Relaxed structures: ZrSe3

Sheets with different numbers of (001) layers were taken from layered ZrSe3, stacked as in the bulk. Each sheet stands free in vacuum, and its atoms and in-plane lattice relaxed.

A sheet of ZrSe3 (P21/m), 2 layers, relaxed in PBE+D3(BJ):
16
Lattice="3.723 0 0 0 5.3661 0 0 0 28.5612" pbc="T T F"
Se 2.792 0.732 6.543
Se 2.792 3.116 6.541
Zr 0.931 1.925 8.166
Se 0.931 4.61 9.128
Se 2.792 1.924 10.17
Zr 2.792 4.61 11.137
Se 0.931 3.385 12.709
Se 0.931 0.416 12.782
Se 2.792 1.924 15.779
Se 2.792 4.321 15.852
Zr 0.931 3.096 17.424
Se 0.931 0.415 18.391
Se 2.792 3.096 19.433
Zr 2.792 0.415 20.395
Se 0.931 1.607 22.018
Se 0.931 4.589 22.02
